Crystal record: Hf3NbO8 (P2/m)

This crystal was modelled from Ti3VO8 (P2/m; itself made from TiO2 by substitution) by replacing V by Nb, then replacing Ti by Hf.

PBE: plane-wave DFT, gave the structure
PET-OMat-S: machine-learned potential, relaxed for itself
r2SCAN: meta-GGA DFT, relaxed for itself

Computing times, on virtual CPUs of a shared Intel Xeon (Granite Rapids) server
Method | k-points | One run
PBE | 6×10×3 | 1.9 min on 1 CPU
r2SCAN | 6×10×3 | 62 s on 1 CPU
PET-OMat-S | n/a | under 1 s on 1 CPU
One run is the wall time to compute the 12-atom cell from scratch, at fixed geometry with those k-points, plus any analysis of its bands, orbitals and charges, which differs between methods.

Formation energy (eV/atom): PBE gives −3.165, r2SCAN gives −3.467
Volume per atom (Å³): PBE gives 12.68, PET-OMat-S gives 12.63, r2SCAN gives 12.41
Bulk modulus (GPa): PET-OMat-S gives 207

It has no band gap in PBE, and the states at the Fermi level are mainly Nb d.

At 0 K, PET-OMat-S finds it unstable, with imaginary vibration in a supercell of 48 atoms (down to 74i cm⁻¹).

The crystal is monoclinic (P2/m). Its primitive cell in fractional coordinates:
a, b, c = 4.89, 3.189, 9.755 Å; α, β, γ = 90°, 90.44°, 90°
O 0.7019 0.5 0.3516
O 0.8073 0 0.0992
O 0.1961 0 0.4015
O 0.3093 0.5 0.1525
O 0.6907 0.5 0.8475
O 0.8039 0 0.5985
O 0.1927 0 0.9008
O 0.2981 0.5 0.6484
Hf 0.5017 0 0.2516
Hf 0 0.5 0
Hf 0.4983 0 0.7484
Nb 0 0.5 0.5